Relaxed structures: HgZn4SSe4

Biaxial strain was applied to HgZn4SSe4 in the (10-10) plane. Positive strain is tensile. Indices refer to the conventional cell of the ordered crystal (R3m). The atoms and the rest of the lattice relaxed, so that the only stress is the imposed one.

HgZn4SSe4 (R3m), relaxed in CAM-B3LYP:
{"group": "R3m", "cell": {"a": 4.052, "c": 50.048}, "sites": [["Hg", "3a", 0, 0, 0.7983], ["S", "3a", 0, 0, 0.9502], ["Se", "3a", 0, 0, 0.155], ["Se", "3a", 0, 0, 0.3469], ["Se", "3a", 0, 0, 0.5536], ["Se", "3a", 0, 0, 0.7457], ["Zn", "3a", 0, 0, 0.2041], ["Zn", "3a", 0, 0, 0.3962], ["Zn", "3a", 0, 0, 0.6029], ["Zn", "3a", 0, 0, 0.9971]]}

HgZn4SSe4 (R3m), -1% biaxial strain in the (10-10) plane, relaxed in HSE06:
{"group": "Cm", "cell": {"a": 7.076, "b": 4.009, "c": 16.683, "beta": 98.57}, "sites": [["Hg", "2a", 0.3013, 0.5, 0.3952], ["S", "2a", 0.4489, 0.5, 0.8498], ["Se", "2a", 0.0527, 0.5, 0.6608], ["Se", "2a", 0.1552, 0, 0.4649], ["Se", "2a", 0.2444, 0.5, 0.2368], ["Se", "2a", 0.3457, 0, 0.0402], ["Zn", "2a", 0.103, 0.5, 0.8095], ["Zn", "2a", 0.2048, 0, 0.6129], ["Zn", "2a", 0.3965, 0, 0.1888], ["Zn", "2a", 0.4975, 0.5, 0.9913]]}

HgZn4SSe4 (R3m), -1% biaxial strain in the (10-10) plane, relaxed in PBEsol:
{"group": "Cm", "cell": {"a": 6.994, "b": 3.96, "c": 16.526, "beta": 98.57}, "sites": [["Hg", "2a", 0.301, 0.5, 0.3942], ["S", "2a", 0.4489, 0.5, 0.8497], ["Se", "2a", 0.0529, 0.5, 0.6616], ["Se", "2a", 0.1557, 0, 0.4663], ["Se", "2a", 0.2439, 0.5, 0.2358], ["Se", "2a", 0.3454, 0, 0.0396], ["Zn", "2a", 0.1034, 0.5, 0.8102], ["Zn", "2a", 0.2052, 0, 0.6138], ["Zn", "2a", 0.3962, 0, 0.188], ["Zn", "2a", 0.4974, 0.5, 0.9908]]}

HgZn4SSe4 (R3m), -1% biaxial strain in the (10-10) plane, relaxed in r2SCAN:
{"group": "Cm", "cell": {"a": 7.032, "b": 3.983, "c": 16.643, "beta": 98.55}, "sites": [["Hg", "2a", 0.3018, 0.5, 0.394], ["S", "2a", 0.4489, 0.5, 0.85], ["Se", "2a", 0.0529, 0.5, 0.6618], ["Se", "2a", 0.1565, 0, 0.4667], ["Se", "2a", 0.2436, 0.5, 0.2354], ["Se", "2a", 0.3453, 0, 0.0397], ["Zn", "2a", 0.1031, 0.5, 0.81], ["Zn", "2a", 0.2051, 0, 0.6139], ["Zn", "2a", 0.3958, 0, 0.1877], ["Zn", "2a", 0.4971, 0.5, 0.9908]]}

HgZn4SSe4 (R3m), -1% biaxial strain in the (10-10) plane, relaxed in CAM-B3LYP:
{"group": "Cm", "cell": {"a": 7.077, "b": 4.012, "c": 16.701, "beta": 98.53}, "sites": [["Hg", "2a", 0.3013, 0.5, 0.3953], ["S", "2a", 0.4491, 0.5, 0.8501], ["Se", "2a", 0.0527, 0.5, 0.6607], ["Se", "2a", 0.1552, 0, 0.4649], ["Se", "2a", 0.2445, 0.5, 0.2368], ["Se", "2a", 0.3458, 0, 0.0404], ["Zn", "2a", 0.1026, 0.5, 0.809], ["Zn", "2a", 0.2047, 0, 0.6128], ["Zn", "2a", 0.3964, 0, 0.1887], ["Zn", "2a", 0.4974, 0.5, 0.9915]]}

HgZn4SSe4 (R3m), -0.5% biaxial strain in the (10-10) plane, relaxed in HSE06:
{"group": "Cm", "cell": {"a": 7.045, "b": 4.029, "c": 16.755, "beta": 98.28}, "sites": [["Hg", "2a", 0.2997, 0.5, 0.395], ["S", "2a", 0.4495, 0.5, 0.85], ["Se", "2a", 0.0532, 0.5, 0.661], ["Se", "2a", 0.1551, 0, 0.4649], ["Se", "2a", 0.2451, 0.5, 0.237], ["Se", "2a", 0.3463, 0, 0.0404], ["Zn", "2a", 0.103, 0.5, 0.8093], ["Zn", "2a", 0.2045, 0, 0.6127], ["Zn", "2a", 0.3964, 0, 0.1886], ["Zn", "2a", 0.4972, 0.5, 0.9911]]}

HgZn4SSe4 (R3m), -0.5% biaxial strain in the (10-10) plane, relaxed in PBEsol:
{"group": "Cm", "cell": {"a": 6.961, "b": 3.98, "c": 16.597, "beta": 98.27}, "sites": [["Hg", "2a", 0.2994, 0.5, 0.394], ["S", "2a", 0.4495, 0.5, 0.8499], ["Se", "2a", 0.0535, 0.5, 0.6618], ["Se", "2a", 0.1556, 0, 0.4664], ["Se", "2a", 0.2447, 0.5, 0.236], ["Se", "2a", 0.3461, 0, 0.0398], ["Zn", "2a", 0.1033, 0.5, 0.81], ["Zn", "2a", 0.2048, 0, 0.6136], ["Zn", "2a", 0.3961, 0, 0.1878], ["Zn", "2a", 0.4971, 0.5, 0.9907]]}

HgZn4SSe4 (R3m), -0.5% biaxial strain in the (10-10) plane, relaxed in r2SCAN:
{"group": "Cm", "cell": {"a": 6.999, "b": 4.003, "c": 16.715, "beta": 98.25}, "sites": [["Hg", "2a", 0.2998, 0.5, 0.3938], ["S", "2a", 0.4495, 0.5, 0.8502], ["Se", "2a", 0.0535, 0.5, 0.662], ["Se", "2a", 0.156, 0, 0.4668], ["Se", "2a", 0.2445, 0.5, 0.2357], ["Se", "2a", 0.346, 0, 0.0399], ["Zn", "2a", 0.1031, 0.5, 0.8097], ["Zn", "2a", 0.2048, 0, 0.6137], ["Zn", "2a", 0.3958, 0, 0.1875], ["Zn", "2a", 0.497, 0.5, 0.9907]]}

HgZn4SSe4 (R3m), -0.5% biaxial strain in the (10-10) plane, relaxed in CAM-B3LYP:
{"group": "Cm", "cell": {"a": 7.047, "b": 4.032, "c": 16.773, "beta": 98.26}, "sites": [["Hg", "2a", 0.2998, 0.5, 0.3952], ["S", "2a", 0.4497, 0.5, 0.8503], ["Se", "2a", 0.0532, 0.5, 0.6608], ["Se", "2a", 0.1551, 0, 0.465], ["Se", "2a", 0.2452, 0.5, 0.237], ["Se", "2a", 0.3464, 0, 0.0405], ["Zn", "2a", 0.1028, 0.5, 0.8088], ["Zn", "2a", 0.2044, 0, 0.6125], ["Zn", "2a", 0.3963, 0, 0.1886], ["Zn", "2a", 0.4973, 0.5, 0.9913]]}

HgZn4SSe4 (R3m), +0.5% biaxial strain in the (10-10) plane, relaxed in HSE06:
{"group": "Cm", "cell": {"a": 6.983, "b": 4.07, "c": 16.9, "beta": 97.7}, "sites": [["Hg", "2a", 0.2032, 0, 0.6053], ["S", "2a", 0.0494, 0, 0.1496], ["Se", "2a", 0.1526, 0.5, 0.9593], ["Se", "2a", 0.2537, 0, 0.7625], ["Se", "2a", 0.3451, 0.5, 0.5349], ["Se", "2a", 0.4458, 0, 0.3388], ["Zn", "2a", 0.0032, 0, 0.0091], ["Zn", "2a", 0.1041, 0.5, 0.8116], ["Zn", "2a", 0.2962, 0.5, 0.3878], ["Zn", "2a", 0.3969, 0, 0.1911]]}

HgZn4SSe4 (R3m), +0.5% biaxial strain in the (10-10) plane, relaxed in PBEsol:
{"group": "Cm", "cell": {"a": 6.897, "b": 4.02, "c": 16.739, "beta": 97.66}, "sites": [["Hg", "2a", 0.2966, 0.5, 0.3938], ["S", "2a", 0.4506, 0.5, 0.8504], ["Se", "2a", 0.0545, 0.5, 0.6621], ["Se", "2a", 0.1555, 0, 0.4665], ["Se", "2a", 0.2461, 0.5, 0.2365], ["Se", "2a", 0.3473, 0, 0.0402], ["Zn", "2a", 0.1032, 0.5, 0.8096], ["Zn", "2a", 0.2041, 0, 0.6131], ["Zn", "2a", 0.3957, 0, 0.1875], ["Zn", "2a", 0.4966, 0.5, 0.9904]]}

HgZn4SSe4 (R3m), +0.5% biaxial strain in the (10-10) plane, relaxed in r2SCAN:
{"group": "Cm", "cell": {"a": 6.937, "b": 4.043, "c": 16.858, "beta": 97.65}, "sites": [["Hg", "2a", 0.2039, 0, 0.6064], ["S", "2a", 0.0492, 0, 0.1494], ["Se", "2a", 0.1527, 0.5, 0.9598], ["Se", "2a", 0.254, 0, 0.7639], ["Se", "2a", 0.3446, 0.5, 0.533], ["Se", "2a", 0.4454, 0, 0.3377], ["Zn", "2a", 0.0033, 0, 0.0096], ["Zn", "2a", 0.1044, 0.5, 0.8128], ["Zn", "2a", 0.2958, 0.5, 0.3868], ["Zn", "2a", 0.3967, 0, 0.1906]]}

HgZn4SSe4 (R3m), +0.5% biaxial strain in the (10-10) plane, relaxed in CAM-B3LYP:
{"group": "Cm", "cell": {"a": 6.99, "b": 4.072, "c": 16.919, "beta": 97.71}, "sites": [["Hg", "2a", 0.297, 0.5, 0.3949], ["S", "2a", 0.4506, 0.5, 0.8506], ["Se", "2a", 0.0541, 0.5, 0.6611], ["Se", "2a", 0.155, 0, 0.4651], ["Se", "2a", 0.2462, 0.5, 0.2374], ["Se", "2a", 0.3474, 0, 0.0409], ["Zn", "2a", 0.103, 0.5, 0.8084], ["Zn", "2a", 0.2038, 0, 0.6121], ["Zn", "2a", 0.3959, 0, 0.1883], ["Zn", "2a", 0.4969, 0.5, 0.9911]]}

HgZn4SSe4 (R3m), +1% biaxial strain in the (10-10) plane, relaxed in HSE06:
{"group": "Cm", "cell": {"a": 6.954, "b": 4.09, "c": 16.972, "beta": 97.41}, "sites": [["Hg", "2a", 0.2954, 0.5, 0.3946], ["S", "2a", 0.4512, 0.5, 0.8506], ["Se", "2a", 0.0547, 0.5, 0.6613], ["Se", "2a", 0.1549, 0, 0.4651], ["Se", "2a", 0.2468, 0.5, 0.2377], ["Se", "2a", 0.348, 0, 0.0409], ["Zn", "2a", 0.1032, 0.5, 0.8088], ["Zn", "2a", 0.2036, 0, 0.612], ["Zn", "2a", 0.3956, 0, 0.1882], ["Zn", "2a", 0.4966, 0.5, 0.9907]]}

HgZn4SSe4 (R3m), +1% biaxial strain in the (10-10) plane, relaxed in PBEsol:
{"group": "Cm", "cell": {"a": 6.865, "b": 4.04, "c": 16.81, "beta": 97.35}, "sites": [["Hg", "2a", 0.2047, 0, 0.6064], ["S", "2a", 0.0489, 0, 0.1494], ["Se", "2a", 0.1522, 0.5, 0.9596], ["Se", "2a", 0.2534, 0, 0.7633], ["Se", "2a", 0.3445, 0.5, 0.5334], ["Se", "2a", 0.445, 0, 0.3378], ["Zn", "2a", 0.0037, 0, 0.0098], ["Zn", "2a", 0.1046, 0.5, 0.8126], ["Zn", "2a", 0.2963, 0.5, 0.3872], ["Zn", "2a", 0.3968, 0, 0.1906]]}

HgZn4SSe4 (R3m), +1% biaxial strain in the (10-10) plane, relaxed in r2SCAN:
{"group": "Cm", "cell": {"a": 6.906, "b": 4.063, "c": 16.93, "beta": 97.35}, "sites": [["Hg", "2a", 0.2945, 0.5, 0.3935], ["S", "2a", 0.4513, 0.5, 0.8509], ["Se", "2a", 0.0553, 0.5, 0.6624], ["Se", "2a", 0.1552, 0, 0.4671], ["Se", "2a", 0.2465, 0.5, 0.2363], ["Se", "2a", 0.3478, 0, 0.0404], ["Zn", "2a", 0.1033, 0.5, 0.8092], ["Zn", "2a", 0.2041, 0, 0.613], ["Zn", "2a", 0.3954, 0, 0.1871], ["Zn", "2a", 0.4964, 0.5, 0.9903]]}

HgZn4SSe4 (R3m), +1% biaxial strain in the (10-10) plane, relaxed in CAM-B3LYP:
{"group": "Cm", "cell": {"a": 6.962, "b": 4.093, "c": 16.993, "beta": 97.45}, "sites": [["Hg", "2a", 0.2957, 0.5, 0.3949], ["S", "2a", 0.4511, 0.5, 0.8508], ["Se", "2a", 0.0546, 0.5, 0.6612], ["Se", "2a", 0.155, 0, 0.4651], ["Se", "2a", 0.2466, 0.5, 0.2376], ["Se", "2a", 0.3479, 0, 0.0411], ["Zn", "2a", 0.1032, 0.5, 0.8083], ["Zn", "2a", 0.2036, 0, 0.6119], ["Zn", "2a", 0.3956, 0, 0.1882], ["Zn", "2a", 0.4967, 0.5, 0.991]]}

HgZn4SSe4 (R3m), +1% biaxial strain in the (10-10) plane, other dimensions held, relaxed in HSE06:
{"group": "Cm", "cell": {"a": 7.014, "b": 4.09, "c": 16.992, "beta": 97.91}, "sites": [["Hg", "2a", 0.2034, 0, 0.605], ["S", "2a", 0.0494, 0, 0.1495], ["Se", "2a", 0.1522, 0.5, 0.9592], ["Se", "2a", 0.2532, 0, 0.7624], ["Se", "2a", 0.3449, 0.5, 0.5352], ["Se", "2a", 0.446, 0, 0.3389], ["Zn", "2a", 0.0032, 0, 0.0091], ["Zn", "2a", 0.1039, 0.5, 0.8116], ["Zn", "2a", 0.2967, 0.5, 0.388], ["Zn", "2a", 0.3971, 0, 0.1912]]}

HgZn4SSe4 (R3m), +1% biaxial strain in the (10-10) plane, other dimensions held, relaxed in PBEsol:
{"group": "Cm", "cell": {"a": 6.928, "b": 4.04, "c": 16.831, "beta": 97.89}, "sites": [["Hg", "2a", 0.2034, 0, 0.606], ["S", "2a", 0.0494, 0, 0.1495], ["Se", "2a", 0.1524, 0.5, 0.9597], ["Se", "2a", 0.2534, 0, 0.7633], ["Se", "2a", 0.3442, 0.5, 0.5337], ["Se", "2a", 0.4458, 0, 0.3381], ["Zn", "2a", 0.0034, 0, 0.0096], ["Zn", "2a", 0.1042, 0.5, 0.8124], ["Zn", "2a", 0.2966, 0.5, 0.3871], ["Zn", "2a", 0.3971, 0, 0.1906]]}

HgZn4SSe4 (R3m), +1% biaxial strain in the (10-10) plane, other dimensions held, relaxed in r2SCAN:
{"group": "Cm", "cell": {"a": 6.968, "b": 4.063, "c": 16.951, "beta": 97.88}, "sites": [["Hg", "2a", 0.2041, 0, 0.6062], ["S", "2a", 0.0493, 0, 0.1492], ["Se", "2a", 0.1523, 0.5, 0.9597], ["Se", "2a", 0.2534, 0, 0.7637], ["Se", "2a", 0.3444, 0.5, 0.5332], ["Se", "2a", 0.4457, 0, 0.3378], ["Zn", "2a", 0.0033, 0, 0.0096], ["Zn", "2a", 0.1041, 0.5, 0.8127], ["Zn", "2a", 0.2965, 0.5, 0.387], ["Zn", "2a", 0.397, 0, 0.1908]]}

HgZn4SSe4 (R3m), +1% biaxial strain in the (10-10) plane, other dimensions held, relaxed in CAM-B3LYP:
{"group": "Cm", "cell": {"a": 7.018, "b": 4.093, "c": 17.011, "beta": 97.9}, "sites": [["Hg", "2a", 0.2033, 0, 0.6048], ["S", "2a", 0.0493, 0, 0.1493], ["Se", "2a", 0.1523, 0.5, 0.959], ["Se", "2a", 0.2534, 0, 0.7624], ["Se", "2a", 0.3449, 0.5, 0.5351], ["Se", "2a", 0.446, 0, 0.339], ["Zn", "2a", 0.0031, 0, 0.0089], ["Zn", "2a", 0.104, 0.5, 0.8116], ["Zn", "2a", 0.2966, 0.5, 0.3881], ["Zn", "2a", 0.3971, 0, 0.1917]]}
